Relaxed structures: Mn2Ir2Co2GaSi

In Mn2Ir2Co2GaSi, one Ga atom in 4 was replaced by Cu or In. All runs used one cell of 32 atoms, in which the atoms and the lattice relaxed.

Cu substituting for Ga in Mn2Ir2Co2GaSi (P-4m2), 1 in 4, spin-polarized, relaxed in r2SCAN:
{"group": "I-4m2", "cell": {"a": 8.252, "c": 11.769}, "sites": [["Co", "8i", 0, 0.249, 0.8716], ["Co", "8i", 0, 0.2505, 0.3721], ["Cu", "2a", 0, 0, 0], ["Ga", "2b", 0, 0, 0.5], ["Ga", "4f", 0, 0.5, 0.5006], ["Ir", "8i", 0, 0.2497, 0.6311], ["Ir", "8i", 0, 0.253, 0.1333], ["Mn", "2c", 0, 0.5, 0.25], ["Mn", "2d", 0, 0.5, 0.75], ["Mn", "4e", 0, 0, 0.2482], ["Mn", "8g", 0.2472, 0.2472, 0], ["Si", "8h", 0.2494, 0.2506, 0.75]]}

Cu substituting for Ga in Mn2Ir2Co2GaSi (P-4m2), 1 in 4, spin-polarized, relaxed in PBEsol:
{"group": "I-4m2", "cell": {"a": 8.181, "c": 11.693}, "sites": [["Co", "8i", 0, 0.2501, 0.3719], ["Co", "8i", 0, 0.2505, 0.8701], ["Cu", "2a", 0, 0, 0], ["Ga", "2b", 0, 0, 0.5], ["Ga", "4f", 0, 0.5, 0.5004], ["Ir", "8i", 0, 0.2495, 0.6305], ["Ir", "8i", 0, 0.2521, 0.1329], ["Mn", "2c", 0, 0.5, 0.25], ["Mn", "2d", 0, 0.5, 0.75], ["Mn", "4e", 0, 0, 0.2478], ["Mn", "8g", 0.2462, 0.2462, 0], ["Si", "8h", 0.2494, 0.2506, 0.75]]}

Cu substituting for Ga in Mn2Ir2Co2GaSi (P-4m2), 1 in 4, spin-polarized, relaxed in r2SCAN+rVV10:
{"group": "I-4m2", "cell": {"a": 8.227, "c": 11.728}, "sites": [["Co", "8i", 0, 0.2491, 0.8717], ["Co", "8i", 0, 0.2505, 0.3722], ["Cu", "2a", 0, 0, 0], ["Ga", "2b", 0, 0, 0.5], ["Ga", "4f", 0, 0.5, 0.5006], ["Ir", "8i", 0, 0.2497, 0.6309], ["Ir", "8i", 0, 0.253, 0.1331], ["Mn", "2c", 0, 0.5, 0.25], ["Mn", "2d", 0, 0.5, 0.75], ["Mn", "4e", 0, 0, 0.2481], ["Mn", "8g", 0.2472, 0.2472, 0], ["Si", "8h", 0.2494, 0.2506, 0.75]]}

In substituting for Ga in Mn2Ir2Co2GaSi (P-4m2), 1 in 4, spin-polarized, relaxed in r2SCAN:
{"group": "I-4m2", "cell": {"a": 8.296, "c": 11.896}, "sites": [["Co", "8i", 0, 0.2498, 0.3723], ["Co", "8i", 0, 0.2551, 0.8682], ["Ga", "2b", 0, 0, 0.5], ["Ga", "4f", 0, 0.5, 0.5004], ["In", "2a", 0, 0, 0], ["Ir", "8i", 0, 0.2502, 0.6309], ["Ir", "8i", 0, 0.2565, 0.1355], ["Mn", "2c", 0, 0.5, 0.25], ["Mn", "2d", 0, 0.5, 0.75], ["Mn", "4e", 0, 0, 0.2508], ["Mn", "8g", 0.2494, 0.2494, 0.5], ["Si", "8h", 0.249, 0.251, 0.75]]}

In substituting for Ga in Mn2Ir2Co2GaSi (P-4m2), 1 in 4, spin-polarized, relaxed in PBEsol:
{"group": "I-4m2", "cell": {"a": 8.227, "c": 11.839}, "sites": [["Co", "8i", 0, 0.2497, 0.372], ["Co", "8i", 0, 0.2554, 0.8674], ["Ga", "2b", 0, 0, 0.5], ["Ga", "4f", 0, 0.5, 0.5004], ["In", "2a", 0, 0, 0], ["Ir", "8i", 0, 0.2501, 0.6303], ["Ir", "8i", 0, 0.2565, 0.1354], ["Mn", "2c", 0, 0.5, 0.25], ["Mn", "2d", 0, 0.5, 0.75], ["Mn", "4e", 0, 0, 0.2508], ["Mn", "8g", 0.2497, 0.2497, 0.5], ["Si", "8h", 0.2488, 0.2512, 0.75]]}

In substituting for Ga in Mn2Ir2Co2GaSi (P-4m2), 1 in 4, spin-polarized, relaxed in r2SCAN+rVV10:
{"group": "I-4m2", "cell": {"a": 8.273, "c": 11.854}, "sites": [["Co", "8i", 0, 0.2498, 0.3724], ["Co", "8i", 0, 0.2551, 0.8684], ["Ga", "2b", 0, 0, 0.5], ["Ga", "4f", 0, 0.5, 0.5004], ["In", "2a", 0, 0, 0], ["Ir", "8i", 0, 0.2502, 0.6307], ["Ir", "8i", 0, 0.2566, 0.1353], ["Mn", "2c", 0, 0.5, 0.25], ["Mn", "2d", 0, 0.5, 0.75], ["Mn", "4e", 0, 0, 0.2508], ["Mn", "8g", 0.2495, 0.2495, 0.5], ["Si", "8h", 0.249, 0.251, 0.75]]}
